Relaxed structures: Ni2GaGeO6

In Ni2GaGeO6, one Ga atom in 4 was replaced by Al, Fe or In. All runs used one cell of 40 atoms, in which the atoms and the lattice relaxed.

Ni2GaGeO6 (R3), spin-polarized, relaxed in r2SCAN:
{"group": "R3", "cell": {"a": 4.936, "c": 13.336}, "sites": [["Ga", "3a", 0, 0, 0.2049], ["Ge", "3a", 0, 0, 0.6983], ["Ni", "3a", 0, 0, 0.0008], ["Ni", "3a", 0, 0, 0.4967], ["O", "9b", 0.034, 0.3495, 0.763], ["O", "9b", 0.0371, 0.67, 0.2668]]}

Ni2GaGeO6 (R3), spin-polarized, relaxed in PBEsol:
{"group": "R3", "cell": {"a": 4.935, "c": 13.301}, "sites": [["Ga", "3a", 0, 0, 0.2049], ["Ge", "3a", 0, 0, 0.6988], ["Ni", "3a", 0, 0, 0.0004], ["Ni", "3a", 0, 0, 0.4969], ["O", "9b", 0.0324, 0.3527, 0.7632], ["O", "9b", 0.0357, 0.6667, 0.2664]]}

Al substituting for Ga in Ni2GaGeO6 (R3), 1 in 4, spin-polarized, relaxed in r2SCAN:
{"group": "R3", "cell": {"a": 9.846, "c": 13.303}, "sites": [["Al", "3a", 0, 0, 0.7999], ["Ga", "9b", 0, 0.4997, 0.7954], ["Ge", "3a", 0, 0, 0.3008], ["Ge", "9b", 0.0005, 0.5004, 0.302], ["Ni", "3a", 0, 0, 0.5028], ["Ni", "3a", 0, 0, 0], ["Ni", "9b", 0.0022, 0.5015, 0.503], ["Ni", "9b", 0.1675, 0.8324, 0.333], ["O", "9b", 0.0163, 0.8415, 0.2363], ["O", "9b", 0.0177, 0.3426, 0.238], ["O", "9b", 0.0179, 0.6824, 0.732], ["O", "9b", 0.0194, 0.1774, 0.7346], ["O", "9b", 0.1495, 0.0006, 0.3999], ["O", "9b", 0.1576, 0.1461, 0.9013], ["O", "9b", 0.1578, 0.6749, 0.2364], ["O", "9b", 0.164, 0.4795, 0.7334]]}

Al substituting for Ga in Ni2GaGeO6 (R3), 1 in 4, spin-polarized, relaxed in PBEsol:
{"group": "R3", "cell": {"a": 9.842, "c": 13.273}, "sites": [["Al", "3a", 0, 0, 0.8002], ["Ga", "9b", 0.0001, 0.4997, 0.7954], ["Ge", "3a", 0, 0, 0.3006], ["Ge", "9b", 0.0008, 0.5002, 0.3016], ["Ni", "3a", 0, 0, 0.0001], ["Ni", "3a", 0, 0, 0.5027], ["Ni", "9b", 0.0023, 0.5016, 0.5027], ["Ni", "9b", 0.1674, 0.8325, 0.3333], ["O", "9b", 0.0009, 0.1495, 0.4003], ["O", "9b", 0.0156, 0.8391, 0.2364], ["O", "9b", 0.0164, 0.34, 0.2375], ["O", "9b", 0.0176, 0.6836, 0.7326], ["O", "9b", 0.0184, 0.178, 0.7346], ["O", "9b", 0.1561, 0.1468, 0.9011], ["O", "9b", 0.1602, 0.6764, 0.2362], ["O", "9b", 0.1658, 0.4805, 0.7337]]}

Fe substituting for Ga in Ni2GaGeO6 (R3), 1 in 4, spin-polarized, relaxed in r2SCAN:
{"group": "R3", "cell": {"a": 9.874, "c": 13.381}, "sites": [["Fe", "3a", 0, 0, 0.7957], ["Ga", "9b", 0, 0.5003, 0.7948], ["Ge", "3a", 0, 0, 0.3026], ["Ge", "9b", 0.0002, 0.4997, 0.3019], ["Ni", "3a", 0, 0, 0.5036], ["Ni", "3a", 0, 0, 0.9992], ["Ni", "9b", 0.0007, 0.5002, 0.9984], ["Ni", "9b", 0.001, 0.5007, 0.5035], ["O", "9b", 0.016, 0.342, 0.236], ["O", "9b", 0.0164, 0.1837, 0.7307], ["O", "9b", 0.0179, 0.8426, 0.2379], ["O", "9b", 0.0187, 0.6847, 0.734], ["O", "9b", 0.15, 0.0019, 0.3998], ["O", "9b", 0.1574, 0.6748, 0.2368], ["O", "9b", 0.1601, 0.1511, 0.9054], ["O", "9b", 0.1651, 0.4817, 0.7337]]}

Fe substituting for Ga in Ni2GaGeO6 (R3), 1 in 4, spin-polarized, relaxed in PBEsol:
{"group": "R3", "cell": {"a": 9.861, "c": 13.36}, "sites": [["Fe", "3a", 0, 0, 0.7966], ["Ga", "9b", 0.0004, 0.5007, 0.7948], ["Ge", "3a", 0, 0, 0.3016], ["Ge", "9b", 0.0009, 0.4999, 0.3018], ["Ni", "3a", 0, 0, 0.5029], ["Ni", "3a", 0, 0, 0.9992], ["Ni", "9b", 0.0006, 0.5, 0.9985], ["Ni", "9b", 0.003, 0.5018, 0.5032], ["O", "9b", 0.002, 0.6494, 0.4012], ["O", "9b", 0.0148, 0.1838, 0.7306], ["O", "9b", 0.015, 0.3393, 0.2357], ["O", "9b", 0.0166, 0.8396, 0.2375], ["O", "9b", 0.1491, 0.0003, 0.4], ["O", "9b", 0.1592, 0.1517, 0.9059], ["O", "9b", 0.1602, 0.6765, 0.2363], ["O", "9b", 0.1668, 0.4824, 0.7342]]}

In substituting for Ga in Ni2GaGeO6 (R3), 1 in 4, spin-polarized, relaxed in r2SCAN:
{"group": "R3", "cell": {"a": 9.933, "c": 13.445}, "sites": [["Ga", "9b", 0.1661, 0.8322, 0.1274], ["Ge", "3a", 0, 0, 0.3036], ["Ge", "9b", 0.1669, 0.3344, 0.6347], ["In", "3a", 0, 0, 0.7922], ["Ni", "3a", 0, 0, 0.001], ["Ni", "3a", 0, 0, 0.5044], ["Ni", "9b", 0.0036, 0.5005, 0.9972], ["Ni", "9b", 0.1684, 0.3382, 0.8368], ["O", "9b", 0.0158, 0.3419, 0.2344], ["O", "9b", 0.0171, 0.1972, 0.729], ["O", "9b", 0.0187, 0.8437, 0.2386], ["O", "9b", 0.0191, 0.6857, 0.7352], ["O", "9b", 0.1503, 0.0034, 0.3992], ["O", "9b", 0.1573, 0.6748, 0.2382], ["O", "9b", 0.1612, 0.1555, 0.9081], ["O", "9b", 0.1669, 0.4855, 0.734]]}

In substituting for Ga in Ni2GaGeO6 (R3), 1 in 4, spin-polarized, relaxed in PBEsol:
{"group": "R3", "cell": {"a": 9.934, "c": 13.398}, "sites": [["Ga", "9b", 0.1659, 0.8319, 0.1275], ["Ge", "3a", 0, 0, 0.3026], ["Ge", "9b", 0.1672, 0.3345, 0.6342], ["In", "3a", 0, 0, 0.7915], ["Ni", "3a", 0, 0, 0.0014], ["Ni", "3a", 0, 0, 0.5038], ["Ni", "9b", 0.0034, 0.5007, 0.9979], ["Ni", "9b", 0.1683, 0.3383, 0.8365], ["O", "9b", 0.0017, 0.6485, 0.4018], ["O", "9b", 0.0155, 0.3393, 0.2347], ["O", "9b", 0.0172, 0.8411, 0.2378], ["O", "9b", 0.0172, 0.1984, 0.73], ["O", "9b", 0.1491, 0.0018, 0.3998], ["O", "9b", 0.1597, 0.1566, 0.9079], ["O", "9b", 0.1598, 0.6761, 0.2377], ["O", "9b", 0.1681, 0.4857, 0.7342]]}
